Relaxed structures: KRuTeO6

Films of KRuTeO6 with (11-20) faces were cut to different thicknesses. Each has the bulk's composition, and bare surfaces. Indices refer to the conventional cell of the ordered crystal (P312). The in-plane lattice was held at the bulk's, and all atoms relaxed.

KRuTeO6 (P312), spin-polarized, not the ground state, relaxed in HSE06:
{"group": "P312", "cell": {"a": 5.171, "c": 6.045}, "sites": [["K", "1a", 0, 0, 0], ["O", "6l", 0.381, 0.0018, 0.6765], ["Ru", "1d", "1/3", "2/3", 0.5], ["Te", "1f", "2/3", "1/3", 0.5]]}

The (11-20) surface of KRuTeO6 (P312), 5.2 Å film, spin-polarized, not the ground state, relaxed in HSE06:
18
Lattice="6.0393 0 0 0 8.9588 0 0 0 17.5965" pbc="T T F"
O 4.829 6.469 6.617
O 4.561 2.449 6.776
K 0.457 4.492 6.773
O 2.77 8.937 7.234
Ru 3.719 1.468 7.843
Te 3.969 7.499 7.79
O 2.053 2.596 7.969
O 2.319 6.365 7.955
O 5.095 0.039 8.102
O 0.944 4.519 9.494
O 3.72 1.886 9.641
O 3.986 7.075 9.628
Te 2.07 3.019 9.807
Ru 2.321 5.948 9.754
O 3.269 4.458 10.362
K 5.583 0.013 10.824
O 1.478 6.928 10.82
O 1.211 1.99 10.98

The (11-20) surface of KRuTeO6 (P312), 5.2 Å film, spin-polarized, not the ground state, relaxed in PBEsol:
18
Lattice="5.9656 0 0 0 9.0127 0 0 0 17.5965" pbc="T T F"
O 4.845 6.463 6.538
O 4.416 2.517 6.769
K 0.401 4.436 6.901
O 2.621 0.075 7.226
Te 3.912 7.534 7.654
Ru 3.617 1.479 7.857
O 2.231 6.338 7.936
O 5.02 0.092 7.97
O 1.978 2.61 8.065
O 3.987 7.117 9.531
O 0.946 4.598 9.627
O 3.735 1.832 9.661
Ru 2.348 5.985 9.739
Te 2.054 3.028 9.942
O 3.345 4.581 10.371
K 5.564 8.943 10.696
O 1.55 7.023 10.828
O 1.121 1.957 11.058

The (11-20) surface of KRuTeO6 (P312), 5.2 Å film, spin-polarized, not the ground state, relaxed in r2SCAN:
18
Lattice="5.985 0 0 0 8.9912 0 0 0 17.5965" pbc="T T F"
O 4.86 6.48 6.614
O 4.573 2.482 6.809
K 0.494 4.482 6.757
O 2.75 0.01 7.221
Te 3.967 7.521 7.769
Ru 3.709 1.477 7.865
O 2.29 6.367 7.92
O 2.037 2.605 7.971
O 5.095 0.045 8.111
O 0.89 4.541 9.485
O 3.948 7.101 9.626
O 3.695 1.872 9.677
Ru 2.276 5.973 9.731
Te 2.019 3.026 9.828
O 3.235 4.505 10.375
O 1.412 6.978 10.787
K 5.491 8.977 10.84
O 1.125 1.984 10.982

The (11-20) surface of KRuTeO6 (P312), 7.8 Å film, spin-polarized, not the ground state, relaxed in HSE06:
27
Lattice="6.0393 0 0 0 8.9588 0 0 0 20.198" pbc="T T F"
O 3.406 2.36 6.215
O 4.158 6.217 6.396
O 4.554 0.01 7.132
K 0.099 4.52 7.548
Te 3.502 7.441 7.516
Ru 3.257 1.429 7.586
O 2.138 8.886 7.63
O 2.168 6.274 8.376
O 1.992 2.727 8.539
O 4.23 1.86 9.103
O 4.248 7.305 9.266
O 4.135 4.562 9.548
K 0 0.167 10.099
Te 3.02 3.074 10.099
Ru 3.02 6.038 10.099
O 1.904 4.562 10.65
O 1.792 7.305 10.932
O 1.81 1.86 11.095
O 4.047 2.727 11.659
O 3.872 6.274 11.821
Ru 2.783 1.429 12.612
O 3.901 8.886 12.568
K 5.94 4.52 12.65
Te 2.538 7.441 12.682
O 1.485 0.01 13.066
O 1.882 6.217 13.802
O 2.633 2.36 13.983

The (11-20) surface of KRuTeO6 (P312), 7.8 Å film, spin-polarized, not the ground state, relaxed in PBEsol (doubtful):
27
Lattice="5.9656 0 0 0 9.0127 0 0 0 20.198" pbc="T T F"
O 3.161 2.38 6.16
O 4.362 6.217 6.452
O 4.402 0.104 7.096
Te 3.438 7.409 7.453
Ru 3.124 1.439 7.551
O 1.983 0.054 7.654
K 0.111 4.587 7.704
O 2.079 6.269 8.383
O 1.884 2.658 8.554
O 4.177 1.859 9.026
O 4.208 7.355 9.229
O 4.123 4.572 9.546
K 0 0.143 10.099
Te 2.983 3.105 10.099
Ru 2.983 6.088 10.099
O 1.843 4.572 10.652
O 1.757 7.355 10.969
O 1.789 1.859 11.172
O 4.082 2.658 11.644
O 3.887 6.269 11.815
O 3.983 0.054 12.544
K 5.855 4.587 12.493
Ru 2.842 1.439 12.647
Te 2.527 7.409 12.745
O 1.564 0.104 13.102
O 1.604 6.217 13.746
O 2.805 2.38 14.038

The (11-20) surface of KRuTeO6 (P312), 7.8 Å film, spin-polarized, not the ground state, relaxed in r2SCAN:
27
Lattice="5.985 0 0 0 8.9912 0 0 0 20.198" pbc="T T F"
O 2.955 2.351 6.173
O 4.186 6.182 6.457
O 4.295 0.063 6.983
Te 3.362 7.427 7.46
Ru 3.027 1.42 7.575
K 0.057 4.511 7.566
O 1.933 8.961 7.762
O 2.056 6.251 8.395
O 1.841 2.732 8.619
O 4.144 1.879 9.001
O 4.168 7.382 9.206
O 4.088 4.586 9.486
K 0 0.212 10.099
Te 2.993 3.101 10.099
Ru 2.993 6.081 10.099
O 1.897 4.586 10.712
O 1.817 7.382 10.992
O 1.841 1.879 11.197
O 4.144 2.732 11.579
O 3.929 6.251 11.803
O 4.052 8.961 12.436
Ru 2.958 1.42 12.623
K 5.928 4.511 12.632
Te 2.623 7.427 12.738
O 1.69 0.063 13.215
O 1.799 6.182 13.741
O 3.03 2.351 14.025

The (11-20) surface of KRuTeO6 (P312), 10.4 Å film, spin-polarized, not the ground state, relaxed in HSE06:
36
Lattice="6.0393 0 0 0 8.9588 0 0 0 22.7994" pbc="T T F"
O 3.488 2.337 6.225
O 4.028 6.193 6.392
O 4.564 8.923 7.194
Ru 3.285 1.416 7.595
K 0.059 4.537 7.577
Te 3.46 7.421 7.551
O 2.134 8.897 7.613
O 1.977 2.708 8.502
O 2.087 6.342 8.461
O 4.235 1.857 9.131
O 4.269 7.229 9.26
O 4.065 4.535 9.481
K 0.164 0.071 9.858
Te 2.979 3.053 10.073
Ru 3.011 6.019 10.14
O 1.886 4.529 10.681
O 2.011 1.673 11.021
O 2.013 7.369 11.095
O 4.026 2.89 11.705
O 4.029 6.152 11.778
O 4.153 0.049 12.118
Ru 3.028 1.539 12.66
Te 3.06 7.532 12.727
K 5.876 4.55 12.942
O 1.974 0.056 13.318
O 1.77 2.749 13.54
O 1.805 6.337 13.669
O 3.952 1.863 14.339
O 4.062 7.188 14.298
K 5.98 0.058 15.223
Te 2.58 2.942 15.248
O 3.906 4.417 15.186
Ru 2.755 5.895 15.204
O 1.475 4.443 15.606
O 2.012 1.714 16.408
O 2.552 6.816 16.575

The (11-20) surface of KRuTeO6 (P312), 10.4 Å film, spin-polarized, not the ground state, relaxed in PBEsol (doubtful):
36
Lattice="5.9656 0 0 0 9.0127 0 0 0 22.7994" pbc="T T F"
O 3.44 2.366 6.134
O 4.233 6.22 6.424
O 4.52 0.057 7.231
O 2.077 0.075 7.546
Ru 3.264 1.454 7.522
Te 3.435 7.423 7.513
K 0.104 4.608 7.765
O 2.014 6.362 8.413
O 1.966 2.608 8.466
O 4.256 1.874 9.037
O 4.227 7.288 9.259
O 4.049 4.561 9.46
K 0.107 0.063 10.027
Te 2.979 3.058 10.092
Ru 2.957 6.046 10.112
O 1.798 4.524 10.61
O 2 1.646 11.022
O 1.893 7.362 11.088
O 4.073 2.856 11.711
O 3.966 6.152 11.777
O 4.167 0.018 12.189
Ru 3.008 1.539 12.688
Te 2.987 7.564 12.708
K 5.859 4.569 12.772
O 1.916 0.055 13.34
O 1.739 2.781 13.54
O 1.709 6.381 13.763
O 4 7.114 14.333
O 3.951 1.856 14.386
K 5.861 0.102 15.035
Te 2.53 2.916 15.287
O 3.889 4.581 15.253
Ru 2.702 5.961 15.277
O 1.446 4.563 15.568
O 1.732 1.714 16.376
O 2.526 6.872 16.665

The (11-20) surface of KRuTeO6 (P312), 10.4 Å film, spin-polarized, not the ground state, relaxed in r2SCAN:
36
Lattice="5.985 0 0 0 8.9912 0 0 0 22.7994" pbc="T T F"
O 3.354 2.351 6.193
O 4.088 6.161 6.43
O 4.482 8.981 7.138
Te 3.402 7.423 7.51
Ru 3.21 1.418 7.584
K 0.044 4.53 7.605
O 2.046 8.975 7.641
O 2.013 6.342 8.434
O 1.92 2.719 8.509
O 4.204 1.864 9.103
O 4.207 7.286 9.24
O 4.03 4.557 9.462
K 0.141 0.075 9.883
Te 2.946 3.069 10.08
Ru 2.961 6.047 10.125
O 1.834 4.541 10.695
O 1.983 1.675 11.032
O 1.953 7.402 11.099
O 4.032 2.906 11.701
O 4.003 6.171 11.768
O 4.151 0.046 12.105
Ru 3.024 1.551 12.675
Te 3.039 7.565 12.719
K 5.844 4.571 12.917
O 1.955 0.061 13.338
O 1.778 2.79 13.56
O 1.781 6.36 13.697
O 4.065 7.214 14.29
O 3.972 1.847 14.366
K 5.941 0.034 15.195
O 3.939 4.48 15.159
Ru 2.775 5.914 15.216
Te 2.583 2.927 15.29
O 1.503 4.485 15.662
O 1.897 1.666 16.369
O 2.631 6.846 16.607
